Relaxed structures: PtSe2

In a sheet of PtSe2, one Pt atom in 12 was replaced by Al or Ga. All runs used one cell of 36 atoms, in which the atoms and the in-plane lattice relaxed.

Al substituting for Pt in a sheet of PtSe2, 1 in 12, relaxed in r2SCAN (VASP):
36
Lattice="11.0357 6.3715 0 -11.0357 6.3715 0 0 0 15.6595" pbc="T T F"
Se -1.864 1.076 6.443
Se 1.864 1.076 6.443
Se 0 10.591 6.443
Se -3.674 4.244 6.496
Se 0 4.239 6.5
Se 3.674 4.244 6.496
Se -7.365 4.252 6.5
Se 7.365 4.252 6.5
Se -5.523 7.431 6.496
Se -1.838 7.439 6.496
Se 1.838 7.439 6.496
Se 5.523 7.431 6.496
Al 0 0 7.83
Pt -5.518 3.186 7.83
Pt -1.829 3.168 7.83
Pt 1.829 3.168 7.83
Pt 5.518 3.186 7.83
Pt -7.377 6.371 7.83
Pt -3.679 6.371 7.83
Pt 0 6.371 7.83
Pt 3.679 6.371 7.83
Pt 7.377 6.371 7.83
Pt -1.829 9.575 7.83
Pt 1.829 9.575 7.83
Se -3.671 2.119 9.159
Se 3.671 2.119 9.159
Se 0 2.152 9.217
Se -9.172 5.295 9.217
Se -5.523 5.312 9.164
Se -1.838 5.304 9.164
Se 1.838 5.304 9.164
Se 5.523 5.312 9.164
Se 9.172 5.295 9.217
Se -3.674 8.499 9.164
Se 0 8.504 9.159
Se 3.674 8.499 9.164

Al substituting for Pt in a sheet of PtSe2, 1 in 12, relaxed in PBEsol (VASP):
36
Lattice="11.0177 6.3611 0 -11.0177 6.3611 0 0 0 15.6595" pbc="T T F"
Se -1.868 1.078 6.455
Se 1.868 1.078 6.455
Se -7.353 4.245 6.519
Se -3.667 4.236 6.517
Se 0 4.232 6.519
Se 3.667 4.236 6.517
Se 7.353 4.245 6.519
Se -5.516 7.419 6.517
Se -1.835 7.429 6.517
Se 1.835 7.429 6.517
Se 5.516 7.419 6.517
Se 0 10.565 6.455
Al 0 0 7.83
Pt -5.509 3.181 7.83
Pt -1.826 3.162 7.83
Pt 1.826 3.162 7.83
Pt 5.509 3.181 7.83
Pt -7.367 6.361 7.83
Pt -3.673 6.361 7.83
Pt 0 6.361 7.83
Pt 3.673 6.361 7.83
Pt 7.367 6.361 7.83
Pt -1.826 9.56 7.83
Pt 1.826 9.56 7.83
Se -3.665 2.116 9.14
Se 3.665 2.116 9.14
Se -5.516 5.304 9.143
Se -1.835 5.293 9.143
Se 1.835 5.293 9.143
Se 5.516 5.304 9.143
Se -3.667 8.487 9.143
Se 0 8.49 9.14
Se 3.667 8.487 9.143
Se 0 2.157 9.205
Se -9.15 5.283 9.205
Se 9.15 5.283 9.205

Ga substituting for Pt in a sheet of PtSe2, 1 in 12, relaxed in r2SCAN (VASP):
36
Lattice="11.0793 6.3966 0 -11.0793 6.3966 0 0 0 15.6595" pbc="T T F"
Se -1.908 1.101 6.461
Se 1.908 1.101 6.461
Se -7.389 4.266 6.505
Se -3.694 4.264 6.502
Se 0 4.262 6.505
Se 3.694 4.264 6.502
Se 7.389 4.266 6.505
Se -5.539 7.463 6.502
Se -1.846 7.462 6.502
Se 1.846 7.462 6.502
Se 5.539 7.463 6.502
Se 0 10.591 6.461
Ga 0 0 7.83
Pt -5.54 3.198 7.83
Pt -1.844 3.194 7.83
Pt 1.844 3.194 7.83
Pt 5.54 3.198 7.83
Pt -7.392 6.397 7.83
Pt -3.693 6.397 7.83
Pt 0 6.397 7.83
Pt 3.693 6.397 7.83
Pt 7.392 6.397 7.83
Pt -1.844 9.6 7.83
Pt 1.844 9.6 7.83
Se -3.691 2.131 9.155
Se 3.691 2.131 9.155
Se 0 2.203 9.198
Se -9.172 5.295 9.198
Se -5.539 5.33 9.157
Se -1.846 5.331 9.157
Se 1.846 5.331 9.157
Se 5.539 5.33 9.157
Se 9.172 5.295 9.198
Se -3.694 8.529 9.157
Se 0 8.532 9.155
Se 3.694 8.529 9.157

Ga substituting for Pt in a sheet of PtSe2, 1 in 12, relaxed in PBEsol (VASP):
36
Lattice="11.0691 6.3907 0 -11.0691 6.3907 0 0 0 15.6595" pbc="T T F"
Se -1.911 1.103 6.48
Se 1.911 1.103 6.48
Se -7.381 4.261 6.526
Se -3.69 4.259 6.525
Se 0 4.259 6.526
Se 3.69 4.259 6.525
Se 7.381 4.261 6.526
Se -5.536 7.457 6.525
Se -1.843 7.457 6.525
Se 1.843 7.457 6.525
Se 5.536 7.457 6.525
Se 0 10.575 6.48
Ga 0 0 7.83
Pt -5.535 3.195 7.83
Pt -1.842 3.19 7.83
Pt 1.842 3.19 7.83
Pt 5.535 3.195 7.83
Pt -7.385 6.391 7.83
Pt -3.69 6.391 7.83
Pt 0 6.391 7.83
Pt 3.69 6.391 7.83
Pt 7.385 6.391 7.83
Pt -1.842 9.591 7.83
Pt 1.842 9.591 7.83
Se -3.688 2.129 9.134
Se 3.688 2.129 9.134
Se -5.536 5.325 9.135
Se -1.843 5.325 9.135
Se 1.843 5.325 9.135
Se 5.536 5.325 9.135
Se -3.69 8.523 9.135
Se 0 8.523 9.134
Se 3.69 8.523 9.135
Se 0 2.207 9.179
Se -9.158 5.287 9.179
Se 9.158 5.287 9.179
